Relaxed structures: FeRhNi4

In FeRhNi4, every Ni atom was replaced by Ir or Pt. Each began in the structure of FeRhNi4, and the atoms and the lattice relaxed within its symmetry.

FeRhNi4 (Amm2), spin-polarized, relaxed in r2SCAN (VASP):
{"group": "Amm2", "cell": {"a": 4.093, "b": 7.59, "c": 4.402}, "sites": [["Fe", "2a", 0, 0, 0.9976], ["Ni", "4d", 0, 0.1713, 0.484], ["Ni", "4e", 0.5, 0.1697, 0.1603], ["Rh", "2b", 0.5, 0, 0.6527]]}

FeRhIr4 (Amm2), spin-polarized, relaxed in PBEsol (VASP):
{"group": "Amm2", "cell": {"a": 4.325, "b": 8.064, "c": 4.661}, "sites": [["Fe", "2a", 0, 0, 0.9919], ["Ir", "4d", 0, 0.1668, 0.4896], ["Ir", "4e", 0.5, 0.1645, 0.1542], ["Rh", "2b", 0.5, 0, 0.6594]]}

FeRhPt4 (Amm2), held on the lattice of FeRhNi4, spin-polarized, relaxed in r2SCAN (VASP):
{"group": "Amm2", "cell": {"a": 4.093, "b": 7.59, "c": 4.402}, "sites": [["Fe", "2a", 0, 0, 0.9878], ["Pt", "4d", 0, 0.1654, 0.4926], ["Pt", "4e", 0.5, 0.1637, 0.1529], ["Rh", "2b", 0.5, 0, 0.6602]]}
